Hf2Co4SiGe (P4/mmm)

Hf2Co4SiGe was built from HfCo2Si (P4/mmm; itself made from OsSi by substitution) by making a 1 + 1 superlattice of Si and Ge (001) planes (on the ordered crystal's own axes).

Structure relaxed by PBEsol in the program VASP. Also run on that structure: r2SCAN (GPAW). Relaxed separately: the machine-learned potential MACE-MPA-0 and LDA (GPAW).

Computing times, on virtual CPUs of a shared server
Method | k-points | One run
PBEsol (VASP) | 15×15×3 | not given
LDA (GPAW) | 15×15×3 | 1.8 min on 8 CPUs
r2SCAN (GPAW) | 15×15×3 | 5.1 min on 8 CPUs
MACE-MPA-0 | n/a | under 1 s on 1 CPU
One run is the wall time to compute the 8-atom cell from scratch, at fixed geometry with those k-points, plus any analysis of its bands, orbitals and charges, which differs between methods.

The density of states is a broadened average over interpolated bands, and can be 20% or more from the value at the Fermi level itself. The properties listed below are for a state with no moment on Co.

The crystal is tetragonal (P4/mmm). Its primitive cell in fractional coordinates:
a, b, c = 2.824, 2.824, 12.869 Å; α, β, γ = 90°, 90°, 90°
Ge 0.5 0.5 0
Si 0.5 0.5 0.5
Co 0 0 0.3989
Co 0 0 0.8928
Co 0 0 0.1072
Co 0 0 0.6011
Hf 0.5 0.5 0.2533
Hf 0.5 0.5 0.7467

At 0 K, MACE-MPA-0 finds no imaginary vibration in a supercell of 32 atoms.

Formation energy (eV/atom): PBEsol gives −0.412, MACE-MPA-0 gives −0.375, LDA gives −0.444
Volume per atom (Å³): PBEsol gives 12.83, MACE-MPA-0 gives 13.41, LDA gives 12.55
Bulk modulus (GPa): MACE-MPA-0 gives 185
Density of states within 0.4 eV of E_F (states/eV per atom): PBEsol gives 0.77, r2SCAN gives 0.68, LDA gives 0.75

It has no band gap in PBEsol, and the states at the Fermi level are mainly Co d and Hf d.